Monoclinic Pb3Si3C4Ge2 from first principles

This crystal was built from Sn3Si3C4Ge2 (Cm; itself made from SiC by substitution) by replacing Sn by Pb.

How was it computed?
We optimised the atoms and lattice with plane-wave r2SCAN in VASP, keeping the symmetry. For comparison we relaxed it with PBEsol (VASP) and the machine-learned potential PET-OMat-S.

Computing times, on virtual CPUs of a shared Intel Xeon server
Method | k-points | One run
r2SCAN (VASP) | 6×6×5 | not given
r2SCAN (GPAW) | 6×6×5 | 4.2 min on 8 CPUs
PBEsol (VASP) | 6×6×5 | not given
MS2 (VASP) | 6×6×5 | not given
PET-OMat-S | n/a | under 1 s on 1 CPU
One run is the wall time to compute the 12-atom cell from scratch, at fixed geometry with those k-points, plus any analysis of its bands, orbitals and charges, which differs between methods.

The formation energy's elemental references include diamond-cubic C. The density of states is a broadened average over interpolated bands, and can be 20% or more from the value at the Fermi level itself.

What does the calculation predict?
Property | r2SCAN | PBEsol | PET-OMat-S
Formation energy (eV/atom) | 0.679 | 0.709 | 0.706
Volume per atom (Å³) | 17.68 | 17.38 | 18.09
Bulk modulus (GPa) | n/a | n/a | 75
Density of states within 0.4 eV of E_F (states/eV per atom) | 0.22 | 0.26 | n/a

It has no band gap in r2SCAN.

What is known of its stability?
At 0 K, PET-OMat-S finds no imaginary vibration at the zone centre. In r2SCAN it is unstable against its elements.

Where are the atoms?
The crystal is monoclinic (Cm). Its primitive cell in extended XYZ format, in Å:
12
Lattice="-6.0197 -0.1816 0.0865 2.7535 -5.3561 0.0865 0.9375 1.5895 6.4285" pbc="T T T"
C 1.499 -3.393 6.385
C -2.489 -4.219 0.402
C -3.694 -0.33 6.385
C 0.079 0.135 3.012
Si -2.438 -4.133 2.198
Si -0.346 -3.875 6.122
Si -3.224 -2.177 6.122
Ge -0.597 -3.493 3.694
Ge -2.768 -2.213 3.694
Pb -2.022 -0.096 2.148
Pb 0.894 -1.816 2.148
Pb -0.145 -0.245 5.465